Relaxed structures: Ca2Cu7Al3

One point defect at a time was put into Ca2Cu7Al3: Ca vacancy; Al-on-Cu antisite (site 1 of 5). The perfect cell has 24 atoms. Its lattice was held, and the atoms relaxed.

A neutral Ca vacancy in Ca2Cu7Al3 (P2/m), 24-atom cell, relaxed in r2SCAN:
23
Lattice="-5.1821 4.0947 -0.0037 5.1821 4.0947 0.0037 0.1223 -4.0947 -8.8902" pbc="T T T"
Cu 4.153 0 -8.128
Cu -1.325 0 -8.042
Ca 1.418 0 -6.762
Al -1.054 -2.094 -6.704
Al -1.054 2.094 -6.704
Cu -1.299 0 -5.298
Cu -1.205 4.095 -5.189
Al -2.569 2.025 -4.484
Al 2.614 2.069 -4.481
Cu 0.008 2.004 -4.398
Cu 5.191 2.091 -4.394
Cu 1.362 0 -3.756
Cu 1.281 4.095 -3.799
Al 1.267 2.008 -2.167
Ca -1.287 4.095 -2.155
Ca 3.908 4.095 -2.206
Al 1.267 6.182 -2.167
Cu 1.332 4.095 -0.783
Cu -3.881 4.095 -0.482
Cu -0.013 2.112 -0.026
Cu 2.633 2.093 -0.015
Cu -0.013 6.077 -0.026
Cu 2.633 6.097 -0.015

A neutral Ca vacancy in Ca2Cu7Al3 (P2/m), 24-atom cell, relaxed in PBEsol:
23
Lattice="-5.1264 4.0853 0.012 5.1264 4.0853 -0.012 0.1478 -4.0853 -8.8588" pbc="T T T"
Cu 4.13 0 -8.145
Cu -1.284 0 -8.005
Ca 1.44 0 -6.757
Al -0.985 -2.104 -6.678
Al -0.985 2.104 -6.678
Cu -1.231 0 -5.278
Cu -1.178 4.085 -5.141
Al -2.543 2.005 -4.477
Al 2.584 2.081 -4.489
Cu 0.01 2.002 -4.371
Cu 5.137 2.084 -4.383
Cu 1.347 0 -3.77
Cu 1.248 4.085 -3.774
Al 1.25 1.995 -2.161
Ca 3.867 4.085 -2.216
Al 1.25 6.176 -2.161
Ca -1.28 4.085 -2.134
Cu 1.328 4.085 -0.784
Cu -3.842 4.085 -0.441
Cu -0.009 2.114 -0.027
Cu 2.603 2.085 -0.018
Cu -0.009 6.057 -0.027
Cu 2.603 6.086 -0.018

A neutral Al-on-Cu antisite (site 1 of 5) in Ca2Cu7Al3 (P2/m), 24-atom cell, relaxed in r2SCAN:
{"group": "C2/m", "cell": {"a": 10.364, "b": 8.189, "c": 10.232, "beta": 119.68}, "sites": [["Al", "2a", 0, 0, 0], ["Al", "2c", 0, 0, 0.5], ["Al", "2d", 0, 0.5, 0.5], ["Al", "4i", 0.2432, 0.5, 0.2438], ["Al", "4i", 0.2484, 0, 0.2506], ["Ca", "8j", 0.0013, 0.2521, 0.7524], ["Cu", "2b", 0, 0.5, 0], ["Cu", "4i", 0.2483, 0.5, 0.4976], ["Cu", "4i", 0.2497, 0.5, 0.0009], ["Cu", "8j", 0.1672, 0.2495, 0.0833], ["Cu", "8j", 0.168, 0.249, 0.5839]]}

A neutral Al-on-Cu antisite (site 1 of 5) in Ca2Cu7Al3 (P2/m), 24-atom cell, relaxed in PBEsol:
{"group": "C2/m", "cell": {"a": 10.253, "b": 8.171, "c": 10.151, "beta": 119.23}, "sites": [["Al", "2a", 0, 0, 0], ["Al", "2c", 0, 0, 0.5], ["Al", "2d", 0, 0.5, 0.5], ["Al", "4i", 0.2421, 0.5, 0.2435], ["Al", "4i", 0.2481, 0, 0.2505], ["Ca", "8j", 0.0017, 0.2521, 0.7526], ["Cu", "2b", 0, 0.5, 0], ["Cu", "4i", 0.2486, 0.5, 0.4978], ["Cu", "4i", 0.249, 0.5, 0.0001], ["Cu", "8j", 0.1673, 0.2496, 0.082], ["Cu", "8j", 0.1689, 0.2491, 0.5828]]}
